Relaxed structures: Mo2VO6

One point defect at a time was put into Mo2VO6: O vacancy (site 1 of 2); Mo-on-V antisite; Mo vacancy. The perfect cell has 36 atoms. Its lattice was held, and the atoms relaxed.

Mo2VO6 (P42/mnm), spin-polarized, relaxed in PBEsol (doubtful):
{"group": "P4_2/mnm", "cell": {"a": 4.753, "c": 8.308}, "sites": [["Mo", "4e", 0, 0, 0.3464], ["O", "4f", 0.223, 0.777, 0.5], ["O", "8j", 0.2049, 0.7951, 0.1646], ["V", "2a", 0, 0, 0]]}

A neutral O vacancy (site 1 of 2) in Mo2VO6 (P42/mnm), 36-atom cell, spin-polarized, relaxed in r2SCAN:
{"group": "Imm2", "cell": {"a": 6.704, "b": 16.99, "c": 6.704}, "sites": [["Mo", "4d", 0, 0.0702, 0.4839], ["Mo", "4d", 0, 0.173, 0.9938], ["Mo", "4d", 0, 0.326, 0.9999], ["Mo", "4d", 0, 0.4242, 0.5017], ["O", "2a", 0, 0, 0.7165], ["O", "2b", 0, 0.5, 0.2774], ["O", "2b", 0, 0.5, 0.7238], ["O", "4d", 0, 0.1645, 0.2928], ["O", "4d", 0, 0.1686, 0.7162], ["O", "4d", 0, 0.3344, 0.7049], ["O", "4d", 0, 0.3347, 0.2965], ["O", "8e", 0.2022, 0.4162, 0.9964], ["O", "8e", 0.2062, 0.0814, 0.0067], ["O", "8e", 0.2209, 0.2503, 0.0034], ["V", "2a", 0, 0, 0.0008], ["V", "2b", 0, 0.5, 0.001], ["V", "4d", 0, 0.2486, 0.4993]]}

A neutral O vacancy (site 1 of 2) in Mo2VO6 (P42/mnm), 36-atom cell, spin-polarized, relaxed in PBEsol (doubtful):
{"group": "Imm2", "cell": {"a": 6.722, "b": 16.617, "c": 6.722}, "sites": [["Mo", "4d", 0, 0.0781, 0.4934], ["Mo", "4d", 0, 0.1736, 0.9976], ["Mo", "4d", 0, 0.3273, 0], ["Mo", "4d", 0, 0.4238, 0.5027], ["O", "2a", 0, 0, 0.7169], ["O", "2b", 0, 0.5, 0.2777], ["O", "2b", 0, 0.5, 0.7255], ["O", "4d", 0, 0.1651, 0.7084], ["O", "4d", 0, 0.1654, 0.2927], ["O", "4d", 0, 0.3324, 0.704], ["O", "4d", 0, 0.3325, 0.298], ["O", "8e", 0.2024, 0.0795, 0.0069], ["O", "8e", 0.2044, 0.4182, 0.9964], ["O", "8e", 0.223, 0.2503, 0.0015], ["V", "2a", 0, 0, 0.9855], ["V", "2b", 0, 0.5, 0.0014], ["V", "4d", 0, 0.2486, 0.5014]]}

A neutral Mo-on-V antisite in Mo2VO6 (P42/mnm), 36-atom cell, spin-polarized, relaxed in r2SCAN:
{"group": "Immm", "cell": {"a": 6.704, "b": 6.704, "c": 16.99}, "sites": [["Mo", "2a", 0, 0, 0], ["Mo", "4i", 0, 0, 0.1793], ["Mo", "4i", 0, 0, 0.3277], ["Mo", "4j", 0, 0.5, 0.0894], ["Mo", "4j", 0, 0.5, 0.4236], ["O", "4g", 0, 0.2983, 0], ["O", "4h", 0, 0.2788, 0.5], ["O", "8l", 0, 0.2827, 0.1649], ["O", "8l", 0, 0.2978, 0.3322], ["O", "8m", 0.2057, 0, 0.4152], ["O", "8m", 0.2081, 0, 0.0853], ["O", "8m", 0.2228, 0, 0.2532], ["V", "2c", 0, 0, 0.5], ["V", "4j", 0, 0.5, 0.247]]}

A neutral Mo-on-V antisite in Mo2VO6 (P42/mnm), 36-atom cell, spin-polarized, relaxed in PBEsol (doubtful):
{"group": "Immm", "cell": {"a": 6.722, "b": 6.722, "c": 16.617}, "sites": [["Mo", "2a", 0, 0, 0], ["Mo", "4i", 0, 0, 0.1765], ["Mo", "4i", 0, 0, 0.3282], ["Mo", "4j", 0, 0.5, 0.0898], ["Mo", "4j", 0, 0.5, 0.4224], ["O", "4g", 0, 0.2932, 0], ["O", "4h", 0, 0.2762, 0.5], ["O", "8l", 0, 0.2834, 0.167], ["O", "8l", 0, 0.2981, 0.3311], ["O", "8m", 0.2061, 0, 0.416], ["O", "8m", 0.2086, 0, 0.0822], ["O", "8m", 0.2243, 0, 0.2521], ["V", "2c", 0, 0, 0.5], ["V", "4j", 0, 0.5, 0.2422]]}

A neutral Mo vacancy in Mo2VO6 (P42/mnm), 36-atom cell, spin-polarized, relaxed in r2SCAN:
35
Lattice="-4.7404 4.7404 0 -4.7404 -4.7404 0 4.7404 0 8.495" pbc="T T T"
V -4.811 0.065 0.004
V -4.531 4.525 0.201
Mo -2.398 -2.348 1.26
O -0.947 0.941 1.274
Mo -2.179 2.174 1.305
O -3.688 3.683 1.316
O -3.795 -0.95 1.438
O -5.729 0.983 1.455
O -3.245 -3.233 2.836
O -1.513 -1.501 2.836
O -6.152 -1.421 2.826
O -3.324 1.407 2.826
Mo -4.753 0.007 2.959
V -2.377 -2.369 4.035
V -2.543 2.537 4.245
O -3.677 -1.069 4.286
O -5.794 1.048 4.287
O -1.061 1.056 4.335
O 0.954 -0.959 4.379
Mo -0.137 0.131 5.445
Mo -4.721 -0.025 5.546
O -1.426 -1.396 5.688
O -3.364 1.428 5.672
O 1.391 1.421 5.688
O -1.434 3.359 5.672
O -0.982 -3.764 7.048
Mo -2.274 -2.472 7.149
O 0.956 -0.962 7.127
O -3.802 -0.944 7.089
O -0.964 0.959 7.058
Mo -2.478 2.472 7.19
O -1.338 -1.349 8.484
O -3.423 1.3 8.475
O 1.344 1.333 8.484
O -1.305 3.417 8.475
